Relaxed structures: RuPdGa2

Films of RuPdGa2 with (110) faces were cut to different thicknesses. Each has the bulk's composition, and bare surfaces. The in-plane lattice was held at the bulk's, and all atoms relaxed.

RuPdGa2 (P4/mmm), relaxed in PBEsol:
{"group": "P4/mmm", "cell": {"a": 3.048, "c": 5.934}, "sites": [["Ga", "2h", 0.5, 0.5, 0.2367], ["Pd", "1b", 0, 0, 0.5], ["Ru", "1a", 0, 0, 0]]}

RuPdGa2 (P4/mmm), relaxed in r2SCAN+SOC:
{"group": "P4/mmm", "cell": {"a": 3.057, "c": 5.96}, "sites": [["Ga", "2h", 0.5, 0.5, 0.2354], ["Pd", "1b", 0, 0, 0.5], ["Ru", "1a", 0, 0, 0]]}

The (110) surface of RuPdGa2 (P4/mmm), 4.3 Å film, relaxed in r2SCAN:
8
Lattice="5.9584 0 0 0 4.3239 0 0 0 15.1553" pbc="T T F"
Ga 1.423 0 6.453
Ga 4.535 0 6.453
Ru 0 2.162 6.554
Pd 2.979 2.162 6.552
Ru 0 0 8.601
Pd 2.979 0 8.603
Ga 1.423 2.162 8.702
Ga 4.535 2.162 8.702

The (110) surface of RuPdGa2 (P4/mmm), 4.3 Å film, relaxed in PBEsol:
8
Lattice="5.9342 0 0 0 4.3105 0 0 0 15.1553" pbc="T T F"
Ga 1.429 0 6.429
Ga 4.505 0 6.429
Ru 0 2.155 6.579
Pd 2.967 2.155 6.562
Ru 0 0 8.576
Pd 2.967 0 8.593
Ga 1.429 2.155 8.726
Ga 4.505 2.155 8.726

The (110) surface of RuPdGa2 (P4/mmm), 4.3 Å film, relaxed in r2SCAN+SOC:
8
Lattice="5.9596 0 0 0 4.3237 0 0 0 15.1553" pbc="T T F"
Ga 1.425 0 6.452
Ga 4.535 0 6.452
Ru 0 2.162 6.554
Pd 2.98 2.162 6.552
Ru 0 0 8.601
Pd 2.98 0 8.604
Ga 1.425 2.162 8.703
Ga 4.535 2.162 8.703

The (110) surface of RuPdGa2 (P4/mmm), 6.5 Å film, relaxed in r2SCAN:
12
Lattice="5.9584 0 0 0 4.3239 0 0 0 17.3105" pbc="T T F"
Ga 1.413 0 6.417
Ga 4.545 0 6.417
Ru 0 2.162 6.579
Pd 2.979 2.162 6.622
Ru 0 0 8.655
Pd 2.979 0 8.655
Ga 1.41 2.162 8.655
Ga 4.548 2.162 8.655
Ru 0 2.162 10.731
Pd 2.979 2.162 10.688
Ga 1.413 0 10.893
Ga 4.545 0 10.893

The (110) surface of RuPdGa2 (P4/mmm), 6.5 Å film, relaxed in PBEsol:
12
Lattice="5.9342 0 0 0 4.3105 0 0 0 17.3105" pbc="T T F"
Ga 1.414 0 6.417
Ga 4.52 0 6.417
Ru 0 2.155 6.593
Pd 2.967 2.155 6.627
Ru 0 0 8.655
Pd 2.967 0 8.655
Ga 1.416 2.155 8.655
Ga 4.518 2.155 8.655
Ru 0 2.155 10.717
Pd 2.967 2.155 10.683
Ga 1.414 0 10.893
Ga 4.52 0 10.893

The (110) surface of RuPdGa2 (P4/mmm), 6.5 Å film, relaxed in r2SCAN+SOC:
12
Lattice="5.9596 0 0 0 4.3237 0 0 0 17.3105" pbc="T T F"
Ga 1.413 0 6.417
Ga 4.547 0 6.417
Ru 0 2.162 6.579
Pd 2.98 2.162 6.623
Ru 0 0 8.655
Pd 2.98 0 8.655
Ga 1.411 2.162 8.655
Ga 4.549 2.162 8.655
Ru 0 2.162 10.732
Pd 2.98 2.162 10.688
Ga 1.413 0 10.894
Ga 4.547 0 10.894

The (110) surface of RuPdGa2 (P4/mmm), 8.6 Å film, relaxed in r2SCAN:
16
Lattice="5.9584 0 0 0 4.3239 0 0 0 19.4658" pbc="T T F"
Ga 1.406 0 6.411
Ga 4.553 0 6.411
Ru 0 2.162 6.547
Pd 2.979 2.162 6.608
Ga 1.399 2.162 8.624
Ga 4.559 2.162 8.624
Ru 0 0 8.709
Pd 2.979 0 8.728
Pd 2.979 2.162 10.738
Ga 1.399 0 10.842
Ga 4.559 0 10.842
Ru 0 2.162 10.757
Ru 0 0 12.918
Pd 2.979 0 12.857
Ga 1.406 2.162 13.054
Ga 4.553 2.162 13.054

The (110) surface of RuPdGa2 (P4/mmm), 8.6 Å film, relaxed in PBEsol:
16
Lattice="5.9342 0 0 0 4.3105 0 0 0 19.4658" pbc="T T F"
Ga 1.406 0 6.409
Ga 4.528 0 6.409
Ru 0 2.155 6.57
Pd 2.967 2.155 6.622
Ga 1.405 2.155 8.636
Ga 4.529 2.155 8.636
Ru 0 0 8.714
Pd 2.967 0 8.719
Pd 2.967 2.155 10.747
Ga 1.405 0 10.83
Ga 4.529 0 10.83
Ru 0 2.155 10.752
Pd 2.967 0 12.844
Ru 0 0 12.896
Ga 1.406 2.155 13.057
Ga 4.528 2.155 13.057

The (110) surface of RuPdGa2 (P4/mmm), 8.6 Å film, relaxed in r2SCAN+SOC:
16
Lattice="5.9596 0 0 0 4.3237 0 0 0 19.4658" pbc="T T F"
Ga 1.407 0 6.411
Ga 4.552 0 6.411
Ru 0 2.162 6.547
Pd 2.98 2.162 6.608
Ga 1.4 2.162 8.624
Ga 4.559 2.162 8.624
Ru 0 0 8.709
Pd 2.98 0 8.728
Pd 2.98 2.162 10.738
Ga 1.4 0 10.842
Ga 4.559 0 10.842
Ru 0 2.162 10.757
Ru 0 0 12.919
Pd 2.98 0 12.858
Ga 1.407 2.162 13.055
Ga 4.552 2.162 13.055

The (110) surface of RuPdGa2 (P4/mmm), 10.8 Å film, relaxed in r2SCAN:
20
Lattice="5.9584 0 0 0 4.3239 0 0 0 21.621" pbc="T T F"
Ga 1.419 0 6.392
Ga 4.539 0 6.392
Ru 0 2.162 6.555
Pd 2.979 2.162 6.61
Ga 1.402 2.162 8.635
Ga 4.556 2.162 8.635
Ru 0 0 8.684
Pd 2.979 0 8.738
Ga 1.389 0 10.811
Ga 4.569 0 10.811
Ru 0 2.162 10.811
Pd 2.979 2.162 10.811
Ru 0 0 12.937
Pd 2.979 0 12.883
Ga 1.402 2.162 12.986
Ga 4.556 2.162 12.986
Pd 2.979 2.162 15.011
Ru 0 2.162 15.066
Ga 1.419 0 15.229
Ga 4.539 0 15.229

The (110) surface of RuPdGa2 (P4/mmm), 10.8 Å film, relaxed in PBEsol:
20
Lattice="5.9342 0 0 0 4.3105 0 0 0 21.621" pbc="T T F"
Ga 1.417 0 6.396
Ga 4.518 0 6.396
Ru 0 2.155 6.581
Pd 2.967 2.155 6.626
Ga 1.406 2.155 8.648
Ga 4.528 2.155 8.648
Ru 0 0 8.697
Pd 2.967 0 8.731
Ga 1.394 0 10.811
Ga 4.54 0 10.811
Ru 0 2.155 10.811
Pd 2.967 2.155 10.811
Ru 0 0 12.924
Pd 2.967 0 12.89
Ga 1.406 2.155 12.973
Ga 4.528 2.155 12.973
Ru 0 2.155 15.04
Pd 2.967 2.155 14.996
Ga 1.417 0 15.225
Ga 4.518 0 15.225

The (110) surface of RuPdGa2 (P4/mmm), 10.8 Å film, relaxed in r2SCAN+SOC:
20
Lattice="5.9596 0 0 0 4.3237 0 0 0 21.621" pbc="T T F"
Ga 1.418 0 6.39
Ga 4.541 0 6.39
Ru 0 2.162 6.556
Pd 2.98 2.162 6.611
Ga 1.403 2.162 8.636
Ga 4.557 2.162 8.636
Ru 0 0 8.685
Pd 2.98 0 8.736
Ga 1.39 0 10.811
Ga 4.57 0 10.811
Ru 0 2.162 10.811
Pd 2.98 2.162 10.811
Ru 0 0 12.936
Pd 2.98 0 12.885
Ga 1.403 2.162 12.985
Ga 4.557 2.162 12.985
Pd 2.98 2.162 15.01
Ru 0 2.162 15.065
Ga 1.418 0 15.231
Ga 4.541 0 15.231
